Relaxed structures: CuCo2S4

Biaxial strain was applied to CuCo2S4 in the (001) plane. Positive strain is tensile. The atoms and the rest of the lattice relaxed, so that the only stress is the imposed one.

CuCo2S4 (Fd-3m), -0.8% biaxial strain in the (001) plane, relaxed in PBE (VASP):
{"group": "Fddd", "origin": 2, "cell": {"a": 9.403, "b": 9.405, "c": 9.547}, "sites": [["Co", "16d", 0, 0, 0.5], ["Cu", "8a", 0.125, 0.125, 0.125], ["S", "32h", 0.012, 0.012, 0.7354]]}

CuCo2S4 (Fd-3m), +0.8% biaxial strain in the (001) plane, relaxed in PBE (VASP):
{"group": "Fddd", "origin": 2, "cell": {"a": 9.407, "b": 9.555, "c": 9.557}, "sites": [["Co", "16d", 0, 0, 0.5], ["Cu", "8a", 0.125, 0.125, 0.125], ["S", "32h", 0.0114, 0.014, 0.7359]]}

CuCo2S4 (Fd-3m), +1.6% biaxial strain in the (001) plane, relaxed in PBE (VASP):
{"group": "Fddd", "origin": 2, "cell": {"a": 9.338, "b": 9.631, "c": 9.632}, "sites": [["Co", "16d", 0, 0, 0.5], ["Cu", "8a", 0.125, 0.125, 0.125], ["S", "32h", 0.0098, 0.015, 0.735]]}

CuCo2S4 (Fd-3m), +1.6% biaxial strain in the (001) plane, other dimensions held, relaxed in PBE (VASP):
{"group": "Fddd", "origin": 2, "cell": {"a": 9.479, "b": 9.631, "c": 9.632}, "sites": [["Co", "16d", 0, 0, 0.5], ["Cu", "8a", 0.125, 0.125, 0.125], ["S", "32h", 0.0118, 0.0144, 0.7356]]}
